Relaxed structures: Ba2AgZn4Ge3

In Ba2AgZn4Ge3, one Ag atom in 4 was replaced by Mg or In. All runs used one cell of 40 atoms, in which the atoms and the lattice relaxed.

Ba2AgZn4Ge3 (P-4m2), relaxed in r2SCAN:
{"group": "P-4m2", "cell": {"a": 4.537, "c": 10.592}, "sites": [["Ag", "1a", 0, 0, 0], ["Ba", "2g", 0, 0.5, 0.2554], ["Ge", "1b", 0.5, 0.5, 0], ["Ge", "2g", 0, 0.5, 0.6296], ["Zn", "1c", 0.5, 0.5, 0.5], ["Zn", "1d", 0, 0, 0.5], ["Zn", "2g", 0, 0.5, 0.8731]]}

Ba2AgZn4Ge3 (P-4m2), relaxed in PBEsol:
{"group": "P-4m2", "cell": {"a": 4.464, "c": 10.567}, "sites": [["Ag", "1a", 0, 0, 0], ["Ba", "2g", 0, 0.5, 0.2558], ["Ge", "1b", 0.5, 0.5, 0], ["Ge", "2g", 0, 0.5, 0.6298], ["Zn", "1c", 0.5, 0.5, 0.5], ["Zn", "1d", 0, 0, 0.5], ["Zn", "2g", 0, 0.5, 0.871]]}

Ba2AgZn4Ge3 (P-4m2), relaxed in HSEsol:
{"group": "P-4m2", "cell": {"a": 4.479, "c": 10.591}, "sites": [["Ag", "1a", 0, 0, 0], ["Ba", "2g", 0, 0.5, 0.2558], ["Ge", "1b", 0.5, 0.5, 0], ["Ge", "2g", 0, 0.5, 0.6307], ["Zn", "1c", 0.5, 0.5, 0.5], ["Zn", "1d", 0, 0, 0.5], ["Zn", "2g", 0, 0.5, 0.8712]]}

Ba2AgZn4Ge3 (P-4m2), relaxed in HSE06:
{"group": "P-4m2", "cell": {"a": 4.546, "c": 10.729}, "sites": [["Ag", "1a", 0, 0, 0], ["Ba", "2g", 0, 0.5, 0.2558], ["Ge", "1b", 0.5, 0.5, 0], ["Ge", "2g", 0, 0.5, 0.6307], ["Zn", "1c", 0.5, 0.5, 0.5], ["Zn", "1d", 0, 0, 0.5], ["Zn", "2g", 0, 0.5, 0.8715]]}

Mg substituting for Ag in Ba2AgZn4Ge3 (P-4m2), 1 in 4, relaxed in r2SCAN:
{"group": "I-4m2", "cell": {"a": 9.012, "c": 21.554}, "sites": [["Ag", "2b", 0, 0, 0.5], ["Ag", "4f", 0, 0.5, 0.5031], ["Ba", "8i", 0, 0.2488, 0.6278], ["Ba", "8i", 0, 0.2517, 0.1305], ["Ge", "8g", 0.2433, 0.2433, 0], ["Ge", "8i", 0, 0.2491, 0.315], ["Ge", "8i", 0, 0.2517, 0.8138], ["Mg", "2a", 0, 0, 0], ["Zn", "2c", 0, 0.5, 0.25], ["Zn", "2d", 0, 0.5, 0.75], ["Zn", "4e", 0, 0, 0.2507], ["Zn", "8h", 0.249, 0.251, 0.75], ["Zn", "8i", 0, 0.2493, 0.9317], ["Zn", "8i", 0, 0.2537, 0.4379]]}

Mg substituting for Ag in Ba2AgZn4Ge3 (P-4m2), 1 in 4, relaxed in PBEsol:
{"group": "I-4m2", "cell": {"a": 8.904, "c": 21.363}, "sites": [["Ag", "2b", 0, 0, 0.5], ["Ag", "4f", 0, 0.5, 0.5017], ["Ba", "8i", 0, 0.2487, 0.6281], ["Ba", "8i", 0, 0.2517, 0.1303], ["Ge", "8g", 0.2452, 0.2452, 0], ["Ge", "8i", 0, 0.2493, 0.3151], ["Ge", "8i", 0, 0.2512, 0.8141], ["Mg", "2a", 0, 0, 0], ["Zn", "2c", 0, 0.5, 0.25], ["Zn", "2d", 0, 0.5, 0.75], ["Zn", "4e", 0, 0, 0.2505], ["Zn", "8h", 0.2495, 0.2505, 0.75], ["Zn", "8i", 0, 0.2525, 0.4366], ["Zn", "8i", 0, 0.2527, 0.932]]}

Mg substituting for Ag in Ba2AgZn4Ge3 (P-4m2), 1 in 4, relaxed in HSE06:
{"group": "I-4m2", "cell": {"a": 9.048, "c": 21.755}, "sites": [["Ag", "2b", 0, 0, 0.5], ["Ag", "4f", 0, 0.5, 0.503], ["Ba", "8i", 0, 0.2491, 0.6282], ["Ba", "8i", 0, 0.2509, 0.1306], ["Ge", "8g", 0.2441, 0.2441, 0], ["Ge", "8i", 0, 0.249, 0.3156], ["Ge", "8i", 0, 0.2517, 0.8142], ["Mg", "2a", 0, 0, 0], ["Zn", "2c", 0, 0.5, 0.25], ["Zn", "2d", 0, 0.5, 0.75], ["Zn", "4e", 0, 0, 0.2506], ["Zn", "8h", 0.2492, 0.2508, 0.75], ["Zn", "8i", 0, 0.2479, 0.9314], ["Zn", "8i", 0, 0.2541, 0.437]]}

In substituting for Ag in Ba2AgZn4Ge3 (P-4m2), 1 in 4, relaxed in r2SCAN:
{"group": "I-4m2", "cell": {"a": 9.036, "c": 21.503}, "sites": [["Ag", "2b", 0, 0, 0.5], ["Ag", "4f", 0, 0.5, 0.5015], ["Ba", "8i", 0, 0.2495, 0.1291], ["Ba", "8i", 0, 0.2495, 0.6288], ["Ge", "8g", 0.2473, 0.2473, 0.5], ["Ge", "8i", 0, 0.2497, 0.3146], ["Ge", "8i", 0, 0.2515, 0.8137], ["In", "2a", 0, 0, 0], ["Zn", "2c", 0, 0.5, 0.25], ["Zn", "2d", 0, 0.5, 0.75], ["Zn", "4e", 0, 0, 0.2502], ["Zn", "8h", 0.2498, 0.2502, 0.25], ["Zn", "8i", 0, 0.249, 0.9328], ["Zn", "8i", 0, 0.2512, 0.4354]]}

In substituting for Ag in Ba2AgZn4Ge3 (P-4m2), 1 in 4, relaxed in PBEsol:
{"group": "I-4m2", "cell": {"a": 8.903, "c": 21.393}, "sites": [["Ag", "2b", 0, 0, 0.5], ["Ag", "4f", 0, 0.5, 0.5007], ["Ba", "8i", 0, 0.2494, 0.6291], ["Ba", "8i", 0, 0.2497, 0.1292], ["Ge", "8g", 0.2465, 0.2465, 0.5], ["Ge", "8i", 0, 0.2498, 0.3146], ["Ge", "8i", 0, 0.251, 0.814], ["In", "2a", 0, 0, 0], ["Zn", "2c", 0, 0.5, 0.25], ["Zn", "2d", 0, 0.5, 0.75], ["Zn", "4e", 0, 0, 0.2501], ["Zn", "8h", 0.2498, 0.2502, 0.25], ["Zn", "8i", 0, 0.2505, 0.4341], ["Zn", "8i", 0, 0.2516, 0.9326]]}

In substituting for Ag in Ba2AgZn4Ge3 (P-4m2), 1 in 4, relaxed in HSEsol:
{"group": "I-4m2", "cell": {"a": 8.917, "c": 21.514}, "sites": [["Ag", "2b", 0, 0, 0.5], ["Ag", "4f", 0, 0.5, 0.5011], ["Ba", "8i", 0, 0.2492, 0.1292], ["Ba", "8i", 0, 0.2495, 0.6291], ["Ge", "8g", 0.2469, 0.2469, 0.5], ["Ge", "8i", 0, 0.2499, 0.315], ["Ge", "8i", 0, 0.2512, 0.8143], ["In", "2a", 0, 0, 0], ["Zn", "2c", 0, 0.5, 0.25], ["Zn", "2d", 0, 0.5, 0.75], ["Zn", "4e", 0, 0, 0.2502], ["Zn", "8h", 0.2499, 0.2501, 0.25], ["Zn", "8i", 0, 0.2491, 0.9321], ["Zn", "8i", 0, 0.2508, 0.4341]]}

In substituting for Ag in Ba2AgZn4Ge3 (P-4m2), 1 in 4, relaxed in HSE06:
{"group": "I-4m2", "cell": {"a": 9.045, "c": 21.8}, "sites": [["Ag", "2b", 0, 0, 0.5], ["Ag", "4f", 0, 0.5, 0.5013], ["Ba", "8i", 0, 0.2489, 0.1292], ["Ba", "8i", 0, 0.2496, 0.6292], ["Ge", "8g", 0.247, 0.247, 0.5], ["Ge", "8i", 0, 0.2498, 0.3152], ["Ge", "8i", 0, 0.2513, 0.8143], ["In", "2a", 0, 0, 0], ["Zn", "2c", 0, 0.5, 0.25], ["Zn", "2d", 0, 0.5, 0.75], ["Zn", "4e", 0, 0, 0.2502], ["Zn", "8h", 0.2496, 0.2504, 0.25], ["Zn", "8i", 0, 0.2483, 0.9321], ["Zn", "8i", 0, 0.251, 0.4343]]}
